Relaxed structures: Co2SbAsS2

A uniaxial stress strained Co2SbAsS2 along [001]. Positive strain is tensile. Indices refer to the conventional cell of the ordered crystal (P21). The atoms and the rest of the lattice relaxed, so that the only stress is the imposed one.

Co2SbAsS2 (P21), relaxed in rev-vdW-DF2 (VASP):
{"group": "P2_1", "cell": {"a": 5.701, "b": 5.7, "c": 5.704, "beta": 91.0}, "sites": [["As", "2a", 0.3792, 0.1183, 0.3643], ["Co", "2a", 0.006, 0.5073, 0.7758], ["Co", "2a", 0.4819, 0.9946, 0.7622], ["S", "2a", 0.1241, 0.8729, 0.8797], ["S", "2a", 0.3798, 0.3771, 0.8725], ["Sb", "2a", 0.1275, 0.6232, 0.3765]]}

Co2SbAsS2 (P21), relaxed in HISS (our DFT code):
{"group": "P2_1", "cell": {"a": 5.678, "b": 5.678, "c": 5.69, "beta": 90.53}, "sites": [["As", "2a", 0.3832, 0.115, 0.3617], ["Co", "2a", 0.0039, 0.5057, 0.7728], ["Co", "2a", 0.4851, 0.995, 0.7604], ["S", "2a", 0.1204, 0.8755, 0.8757], ["S", "2a", 0.384, 0.3825, 0.8679], ["Sb", "2a", 0.1234, 0.6197, 0.3738]]}

Co2SbAsS2 (P21), +1% uniaxial strain along [001], relaxed in HSE06 (our DFT code):
{"group": "P2_1", "cell": {"a": 5.68, "b": 5.681, "c": 5.753, "beta": 90.63}, "sites": [["As", "2a", 0.3824, 0.6157, 0.3622], ["Co", "2a", 0.0045, 0.0063, 0.7735], ["Co", "2a", 0.4841, 0.4949, 0.761], ["S", "2a", 0.1207, 0.3751, 0.8775], ["S", "2a", 0.3831, 0.8811, 0.8691], ["Sb", "2a", 0.1239, 0.1203, 0.3751]]}

Co2SbAsS2 (P21), +1% uniaxial strain along [001], relaxed in PBEsol (our DFT code):
{"group": "P2_1", "cell": {"a": 5.63, "b": 5.627, "c": 5.699, "beta": 91.1}, "sites": [["As", "2a", 0.3792, 0.1185, 0.3639], ["Co", "2a", 0.0072, 0.5076, 0.7772], ["Co", "2a", 0.4804, 0.995, 0.7634], ["S", "2a", 0.1235, 0.8728, 0.8811], ["S", "2a", 0.3802, 0.3767, 0.8733], ["Sb", "2a", 0.1276, 0.6228, 0.3777]]}

Co2SbAsS2 (P21), +1% uniaxial strain along [001], relaxed in r2SCAN (our DFT code):
{"group": "P2_1", "cell": {"a": 5.696, "b": 5.696, "c": 5.768, "beta": 90.74}, "sites": [["As", "2a", 0.3818, 0.6163, 0.3627], ["Co", "2a", 0.0042, 0.0069, 0.7734], ["Co", "2a", 0.4838, 0.4942, 0.7605], ["S", "2a", 0.1216, 0.3749, 0.8787], ["S", "2a", 0.3818, 0.8799, 0.8705], ["Sb", "2a", 0.1247, 0.1212, 0.3754]]}

Co2SbAsS2 (P21), +1% uniaxial strain along [001], relaxed in r2SCAN+rVV10 (our DFT code):
{"group": "P2_1", "cell": {"a": 5.676, "b": 5.676, "c": 5.748, "beta": 90.78}, "sites": [["As", "2a", 0.3814, 0.1166, 0.363], ["Co", "2a", 0.0044, 0.507, 0.7738], ["Co", "2a", 0.4835, 0.9943, 0.7607], ["S", "2a", 0.1219, 0.8747, 0.879], ["S", "2a", 0.3815, 0.3794, 0.8709], ["Sb", "2a", 0.1251, 0.6214, 0.3758]]}

Co2SbAsS2 (P21), +1% uniaxial strain along [001], relaxed in MS1 (VASP):
{"group": "P2_1", "cell": {"a": 5.696, "b": 5.695, "c": 5.77, "beta": 90.63}, "sites": [["As", "2a", 0.3807, 0.116, 0.3633], ["Co", "2a", 0.0052, 0.5062, 0.7741], ["Co", "2a", 0.4832, 0.9942, 0.7611], ["S", "2a", 0.1202, 0.8749, 0.8778], ["S", "2a", 0.3828, 0.3802, 0.8695], ["Sb", "2a", 0.1257, 0.6219, 0.3772]]}

Co2SbAsS2 (P21), +1% uniaxial strain along [001], relaxed in LDA (CP2K):
{"group": "P2_1", "cell": {"a": 5.601, "b": 5.598, "c": 5.676, "beta": 91.11}, "sites": [["As", "2a", 0.3786, 0.1186, 0.3639], ["Co", "2a", 0.0084, 0.5077, 0.7781], ["Co", "2a", 0.4794, 0.9953, 0.7647], ["S", "2a", 0.1231, 0.873, 0.8817], ["S", "2a", 0.3803, 0.3761, 0.8744], ["Sb", "2a", 0.1288, 0.6228, 0.378]]}

Co2SbAsS2 (P21), +2% uniaxial strain along [001], relaxed in HSE06 (our DFT code):
{"group": "P2_1", "cell": {"a": 5.673, "b": 5.675, "c": 5.81, "beta": 90.61}, "sites": [["As", "2a", 0.3829, 0.6156, 0.3619], ["Co", "2a", 0.0045, 0.0063, 0.7732], ["Co", "2a", 0.484, 0.495, 0.7608], ["S", "2a", 0.1201, 0.3754, 0.8781], ["S", "2a", 0.3834, 0.8813, 0.869], ["Sb", "2a", 0.1233, 0.1198, 0.3756]]}

Co2SbAsS2 (P21), +2% uniaxial strain along [001], relaxed in PBEsol (our DFT code):
{"group": "P2_1", "cell": {"a": 5.621, "b": 5.62, "c": 5.756, "beta": 91.08}, "sites": [["As", "2a", 0.3798, 0.1185, 0.3635], ["Co", "2a", 0.0072, 0.5076, 0.7771], ["Co", "2a", 0.4804, 0.9952, 0.7635], ["S", "2a", 0.1229, 0.8731, 0.8819], ["S", "2a", 0.3805, 0.3768, 0.8735], ["Sb", "2a", 0.1268, 0.6222, 0.3782]]}

Co2SbAsS2 (P21), +2% uniaxial strain along [001], relaxed in r2SCAN (our DFT code):
{"group": "P2_1", "cell": {"a": 5.689, "b": 5.69, "c": 5.826, "beta": 90.72}, "sites": [["As", "2a", 0.3822, 0.6163, 0.3622], ["Co", "2a", 0.0043, 0.007, 0.7731], ["Co", "2a", 0.4837, 0.4944, 0.7604], ["S", "2a", 0.1211, 0.3751, 0.8792], ["S", "2a", 0.382, 0.8799, 0.8703], ["Sb", "2a", 0.124, 0.1207, 0.3758]]}

Co2SbAsS2 (P21), +2% uniaxial strain along [001], relaxed in r2SCAN+rVV10 (our DFT code):
{"group": "P2_1", "cell": {"a": 5.669, "b": 5.669, "c": 5.805, "beta": 90.76}, "sites": [["As", "2a", 0.3819, 0.6166, 0.3625], ["Co", "2a", 0.0045, 0.007, 0.7735], ["Co", "2a", 0.4834, 0.4945, 0.7606], ["S", "2a", 0.1213, 0.3749, 0.8796], ["S", "2a", 0.3817, 0.8795, 0.8707], ["Sb", "2a", 0.1244, 0.1209, 0.3762]]}

Co2SbAsS2 (P21), +2% uniaxial strain along [001], relaxed in MS1 (VASP):
{"group": "P2_1", "cell": {"a": 5.69, "b": 5.69, "c": 5.827, "beta": 90.61}, "sites": [["As", "2a", 0.3811, 0.6159, 0.3629], ["Co", "2a", 0.0053, 0.0062, 0.7737], ["Co", "2a", 0.4832, 0.4944, 0.7607], ["S", "2a", 0.1196, 0.3752, 0.8783], ["S", "2a", 0.3831, 0.8803, 0.8694], ["Sb", "2a", 0.1249, 0.1214, 0.3777]]}

Co2SbAsS2 (P21), +2% uniaxial strain along [001], relaxed in LDA (CP2K):
{"group": "P2_1", "cell": {"a": 5.593, "b": 5.592, "c": 5.732, "beta": 91.1}, "sites": [["As", "2a", 0.3793, 0.1185, 0.3634], ["Co", "2a", 0.0082, 0.5077, 0.7781], ["Co", "2a", 0.4794, 0.9954, 0.7649], ["S", "2a", 0.1225, 0.8732, 0.8824], ["S", "2a", 0.3804, 0.3762, 0.8747], ["Sb", "2a", 0.1281, 0.6224, 0.3786]]}

Co2SbAsS2 (P21), +3% uniaxial strain along [001], relaxed in HSE06 (our DFT code):
{"group": "P2_1", "cell": {"a": 5.667, "b": 5.67, "c": 5.867, "beta": 90.6}, "sites": [["As", "2a", 0.3834, 0.6155, 0.3615], ["Co", "2a", 0.0046, 0.0063, 0.7729], ["Co", "2a", 0.484, 0.4952, 0.7606], ["S", "2a", 0.1195, 0.3756, 0.8785], ["S", "2a", 0.3836, 0.8814, 0.8688], ["Sb", "2a", 0.1226, 0.1194, 0.3759]]}

Co2SbAsS2 (P21), +3% uniaxial strain along [001], relaxed in PBEsol (our DFT code):
{"group": "P2_1", "cell": {"a": 5.613, "b": 5.614, "c": 5.812, "beta": 91.06}, "sites": [["As", "2a", 0.3803, 0.6186, 0.3629], ["Co", "2a", 0.0072, 0.0076, 0.7769], ["Co", "2a", 0.4804, 0.4953, 0.7636], ["S", "2a", 0.1223, 0.3733, 0.8826], ["S", "2a", 0.3806, 0.8768, 0.8735], ["Sb", "2a", 0.1261, 0.1217, 0.3786]]}

Co2SbAsS2 (P21), +3% uniaxial strain along [001], relaxed in r2SCAN (our DFT code):
{"group": "P2_1", "cell": {"a": 5.682, "b": 5.685, "c": 5.883, "beta": 90.7}, "sites": [["As", "2a", 0.3828, 0.6163, 0.3616], ["Co", "2a", 0.0042, 0.0071, 0.7728], ["Co", "2a", 0.4836, 0.4946, 0.7601], ["S", "2a", 0.1206, 0.3754, 0.8796], ["S", "2a", 0.382, 0.8798, 0.8699], ["Sb", "2a", 0.1234, 0.1203, 0.3761]]}

Co2SbAsS2 (P21), +3% uniaxial strain along [001], relaxed in rev-vdW-DF2 (VASP):
{"group": "P2_1", "cell": {"a": 5.677, "b": 5.679, "c": 5.875, "beta": 90.95}, "sites": [["As", "2a", 0.3808, 0.6184, 0.3631], ["Co", "2a", 0.006, 0.0073, 0.7751], ["Co", "2a", 0.4817, 0.4951, 0.7621], ["S", "2a", 0.1223, 0.3736, 0.8819], ["S", "2a", 0.3805, 0.8772, 0.8727], ["Sb", "2a", 0.1254, 0.1217, 0.3779]]}

Co2SbAsS2 (P21), +3% uniaxial strain along [001], relaxed in r2SCAN+rVV10 (our DFT code):
{"group": "P2_1", "cell": {"a": 5.662, "b": 5.664, "c": 5.862, "beta": 90.75}, "sites": [["As", "2a", 0.3824, 0.6166, 0.3619], ["Co", "2a", 0.0045, 0.0071, 0.7732], ["Co", "2a", 0.4833, 0.4946, 0.7604], ["S", "2a", 0.1208, 0.3751, 0.88], ["S", "2a", 0.3818, 0.8794, 0.8705], ["Sb", "2a", 0.1237, 0.1205, 0.3766]]}

Co2SbAsS2 (P21), +3% uniaxial strain along [001], relaxed in MS1 (VASP):
{"group": "P2_1", "cell": {"a": 5.684, "b": 5.686, "c": 5.884, "beta": 90.58}, "sites": [["As", "2a", 0.3815, 0.6159, 0.3626], ["Co", "2a", 0.0052, 0.0062, 0.7733], ["Co", "2a", 0.4832, 0.4946, 0.7608], ["S", "2a", 0.119, 0.3754, 0.8787], ["S", "2a", 0.3833, 0.8805, 0.8691], ["Sb", "2a", 0.1243, 0.1209, 0.3779]]}

Co2SbAsS2 (P21), +3% uniaxial strain along [001], relaxed in HISS (our DFT code):
{"group": "P2_1", "cell": {"a": 5.66, "b": 5.662, "c": 5.861, "beta": 90.49}, "sites": [["As", "2a", 0.3845, 0.6145, 0.361], ["Co", "2a", 0.004, 0.0058, 0.7717], ["Co", "2a", 0.4849, 0.4955, 0.7597], ["S", "2a", 0.1184, 0.3765, 0.8771], ["S", "2a", 0.3849, 0.8831, 0.8675], ["Sb", "2a", 0.1217, 0.1181, 0.3751]]}

Co2SbAsS2 (P21), +3% uniaxial strain along [001], relaxed in LDA (CP2K):
{"group": "P2_1", "cell": {"a": 5.584, "b": 5.585, "c": 5.789, "beta": 91.08}, "sites": [["As", "2a", 0.3797, 0.6186, 0.3628], ["Co", "2a", 0.0083, 0.0077, 0.778], ["Co", "2a", 0.4794, 0.4955, 0.7652], ["S", "2a", 0.122, 0.3734, 0.8831], ["S", "2a", 0.3806, 0.8762, 0.8748], ["Sb", "2a", 0.1275, 0.1219, 0.379]]}

Co2SbAsS2 (P21), +3% uniaxial strain along [001], other dimensions held, relaxed in HSE06 (our DFT code):
{"group": "P2_1", "cell": {"a": 5.687, "b": 5.687, "c": 5.867, "beta": 90.67}, "sites": [["As", "2a", 0.3834, 0.6154, 0.3615], ["Co", "2a", 0.0045, 0.0063, 0.7728], ["Co", "2a", 0.4842, 0.4951, 0.7605], ["S", "2a", 0.1195, 0.3757, 0.8782], ["S", "2a", 0.3837, 0.8816, 0.8685], ["Sb", "2a", 0.1227, 0.1193, 0.3757]]}

Co2SbAsS2 (P21), +3% uniaxial strain along [001], other dimensions held, relaxed in PBEsol (our DFT code):
{"group": "P2_1", "cell": {"a": 5.638, "b": 5.635, "c": 5.812, "beta": 91.15}, "sites": [["As", "2a", 0.3803, 0.1185, 0.3628], ["Co", "2a", 0.0071, 0.5076, 0.7768], ["Co", "2a", 0.4806, 0.9952, 0.7634], ["S", "2a", 0.1225, 0.8734, 0.8822], ["S", "2a", 0.3806, 0.377, 0.8732], ["Sb", "2a", 0.1263, 0.6218, 0.3783]]}

Co2SbAsS2 (P21), +3% uniaxial strain along [001], other dimensions held, relaxed in r2SCAN (our DFT code):
{"group": "P2_1", "cell": {"a": 5.704, "b": 5.703, "c": 5.883, "beta": 90.79}, "sites": [["As", "2a", 0.3828, 0.1162, 0.3615], ["Co", "2a", 0.004, 0.507, 0.7726], ["Co", "2a", 0.4839, 0.9944, 0.76], ["S", "2a", 0.1207, 0.8755, 0.8793], ["S", "2a", 0.3821, 0.3801, 0.8697], ["Sb", "2a", 0.1235, 0.6202, 0.3759]]}

Co2SbAsS2 (P21), +3% uniaxial strain along [001], other dimensions held, relaxed in r2SCAN+rVV10 (our DFT code):
{"group": "P2_1", "cell": {"a": 5.684, "b": 5.683, "c": 5.862, "beta": 90.84}, "sites": [["As", "2a", 0.3824, 0.1165, 0.3619], ["Co", "2a", 0.0043, 0.507, 0.773], ["Co", "2a", 0.4836, 0.9945, 0.7602], ["S", "2a", 0.1209, 0.8752, 0.8797], ["S", "2a", 0.3819, 0.3797, 0.8702], ["Sb", "2a", 0.1239, 0.6205, 0.3763]]}

Co2SbAsS2 (P21), +3% uniaxial strain along [001], other dimensions held, relaxed in MS1 (VASP):
{"group": "P2_1", "cell": {"a": 5.702, "b": 5.701, "c": 5.884, "beta": 90.67}, "sites": [["As", "2a", 0.3816, 0.1157, 0.3625], ["Co", "2a", 0.0052, 0.5062, 0.7732], ["Co", "2a", 0.4833, 0.9945, 0.7607], ["S", "2a", 0.1191, 0.8755, 0.8785], ["S", "2a", 0.3834, 0.3806, 0.8689], ["Sb", "2a", 0.1244, 0.6209, 0.3777]]}

Co2SbAsS2 (P21), +3% uniaxial strain along [001], other dimensions held, relaxed in LDA (CP2K):
{"group": "P2_1", "cell": {"a": 5.61, "b": 5.606, "c": 5.789, "beta": 91.17}, "sites": [["As", "2a", 0.3797, 0.1185, 0.3627], ["Co", "2a", 0.0082, 0.5077, 0.7779], ["Co", "2a", 0.4795, 0.9954, 0.765], ["S", "2a", 0.1222, 0.8735, 0.8828], ["S", "2a", 0.3806, 0.3763, 0.8745], ["Sb", "2a", 0.1277, 0.622, 0.3787]]}
